Relaxed structures: FePt2Zn

Biaxial strain was applied to FePt2Zn in the (001) plane. Positive strain is tensile. The atoms and the rest of the lattice relaxed, so that the only stress is the imposed one.

FePt2Zn (P4/mmm), spin-polarized, relaxed in LDA (GPAW) (doubtful):
{"group": "P4/mmm", "cell": {"a": 2.741, "c": 7.074}, "sites": [["Fe", "1a", 0, 0, 0], ["Pt", "2h", 0.5, 0.5, 0.2469], ["Zn", "1b", 0, 0, 0.5]]}

FePt2Zn (P4/mmm), spin-polarized, relaxed in r2SCAN (GPAW):
{"group": "P4/mmm", "cell": {"a": 2.808, "c": 7.174}, "sites": [["Fe", "1a", 0, 0, 0], ["Pt", "2h", 0.5, 0.5, 0.2499], ["Zn", "1b", 0, 0, 0.5]]}

FePt2Zn (P4/mmm), -1.2% biaxial strain in the (001) plane, spin-polarized, relaxed in PBEsol (VASP) (doubtful):
{"group": "P4/mmm", "cell": {"a": 2.736, "c": 7.265}, "sites": [["Fe", "1a", 0, 0, 0], ["Pt", "2h", 0.5, 0.5, 0.2459], ["Zn", "1b", 0, 0, 0.5]]}

FePt2Zn (P4/mmm), -1.2% biaxial strain in the (001) plane, spin-polarized, relaxed in SOGGA (VASP) (doubtful):
{"group": "P4/mmm", "cell": {"a": 2.724, "c": 7.246}, "sites": [["Fe", "1a", 0, 0, 0], ["Pt", "2h", 0.5, 0.5, 0.2461], ["Zn", "1b", 0, 0, 0.5]]}

FePt2Zn (P4/mmm), -1.2% biaxial strain in the (001) plane, spin-polarized, relaxed in LDA (GPAW) (doubtful):
{"group": "P4/mmm", "cell": {"a": 2.709, "c": 7.185}, "sites": [["Fe", "1a", 0, 0, 0], ["Pt", "2h", 0.5, 0.5, 0.2463], ["Zn", "1b", 0, 0, 0.5]]}

FePt2Zn (P4/mmm), -1.2% biaxial strain in the (001) plane, spin-polarized, relaxed in r2SCAN (GPAW):
{"group": "P4/mmm", "cell": {"a": 2.774, "c": 7.286}, "sites": [["Fe", "1a", 0, 0, 0], ["Pt", "2h", 0.5, 0.5, 0.2494], ["Zn", "1b", 0, 0, 0.5]]}

FePt2Zn (P4/mmm), +1.2% biaxial strain in the (001) plane, spin-polarized, relaxed in PBEsol (VASP) (doubtful):
{"group": "P4/mmm", "cell": {"a": 2.802, "c": 7.051}, "sites": [["Fe", "1a", 0, 0, 0], ["Pt", "2h", 0.5, 0.5, 0.2469], ["Zn", "1b", 0, 0, 0.5]]}

FePt2Zn (P4/mmm), +1.2% biaxial strain in the (001) plane, spin-polarized, relaxed in SOGGA (VASP) (doubtful):
{"group": "P4/mmm", "cell": {"a": 2.791, "c": 7.029}, "sites": [["Fe", "1a", 0, 0, 0], ["Pt", "2h", 0.5, 0.5, 0.2471], ["Zn", "1b", 0, 0, 0.5]]}

FePt2Zn (P4/mmm), +1.2% biaxial strain in the (001) plane, spin-polarized, relaxed in LDA (GPAW) (doubtful):
{"group": "P4/mmm", "cell": {"a": 2.775, "c": 6.966}, "sites": [["Fe", "1a", 0, 0, 0], ["Pt", "2h", 0.5, 0.5, 0.2475], ["Zn", "1b", 0, 0, 0.5]]}

FePt2Zn (P4/mmm), +1.2% biaxial strain in the (001) plane, spin-polarized, relaxed in r2SCAN (GPAW):
{"group": "P4/mmm", "cell": {"a": 2.841, "c": 7.07}, "sites": [["Fe", "1a", 0, 0, 0], ["Pt", "2h", 0.5, 0.5, 0.2502], ["Zn", "1b", 0, 0, 0.5]]}

FePt2Zn (P4/mmm), +2.4% biaxial strain in the (001) plane, spin-polarized, relaxed in PBEsol (VASP) (doubtful):
{"group": "P4/mmm", "cell": {"a": 2.835, "c": 6.944}, "sites": [["Fe", "1a", 0, 0, 0], ["Pt", "2h", 0.5, 0.5, 0.2473], ["Zn", "1b", 0, 0, 0.5]]}

FePt2Zn (P4/mmm), +2.4% biaxial strain in the (001) plane, spin-polarized, relaxed in SOGGA (VASP) (doubtful):
{"group": "P4/mmm", "cell": {"a": 2.824, "c": 6.922}, "sites": [["Fe", "1a", 0, 0, 0], ["Pt", "2h", 0.5, 0.5, 0.2475], ["Zn", "1b", 0, 0, 0.5]]}

FePt2Zn (P4/mmm), +2.4% biaxial strain in the (001) plane, spin-polarized, relaxed in LDA (GPAW) (doubtful):
{"group": "P4/mmm", "cell": {"a": 2.808, "c": 6.856}, "sites": [["Fe", "1a", 0, 0, 0], ["Pt", "2h", 0.5, 0.5, 0.2481], ["Zn", "1b", 0, 0, 0.5]]}

FePt2Zn (P4/mmm), +2.4% biaxial strain in the (001) plane, spin-polarized, relaxed in r2SCAN (GPAW):
{"group": "P4/mmm", "cell": {"a": 2.875, "c": 6.968}, "sites": [["Fe", "1a", 0, 0, 0], ["Pt", "2h", 0.5, 0.5, 0.2504], ["Zn", "1b", 0, 0, 0.5]]}

FePt2Zn (P4/mmm), +2.4% biaxial strain in the (001) plane, other dimensions held, spin-polarized, relaxed in PBEsol (VASP) (doubtful):
{"group": "P4/mmm", "cell": {"a": 2.835, "c": 7.156}, "sites": [["Fe", "1a", 0, 0, 0], ["Pt", "2h", 0.5, 0.5, 0.2461], ["Zn", "1b", 0, 0, 0.5]]}

FePt2Zn (P4/mmm), +2.4% biaxial strain in the (001) plane, other dimensions held, spin-polarized, relaxed in SOGGA (VASP) (doubtful):
{"group": "P4/mmm", "cell": {"a": 2.824, "c": 7.135}, "sites": [["Fe", "1a", 0, 0, 0], ["Pt", "2h", 0.5, 0.5, 0.2463], ["Zn", "1b", 0, 0, 0.5]]}

FePt2Zn (P4/mmm), +2.4% biaxial strain in the (001) plane, other dimensions held, spin-polarized, relaxed in LDA (GPAW) (doubtful):
{"group": "P4/mmm", "cell": {"a": 2.808, "c": 7.073}, "sites": [["Fe", "1a", 0, 0, 0], ["Pt", "2h", 0.5, 0.5, 0.2467], ["Zn", "1b", 0, 0, 0.5]]}

FePt2Zn (P4/mmm), +2.4% biaxial strain in the (001) plane, other dimensions held, spin-polarized, relaxed in r2SCAN (GPAW):
{"group": "P4/mmm", "cell": {"a": 2.875, "c": 7.174}, "sites": [["Fe", "1a", 0, 0, 0], ["Pt", "2h", 0.5, 0.5, 0.2494], ["Zn", "1b", 0, 0, 0.5]]}
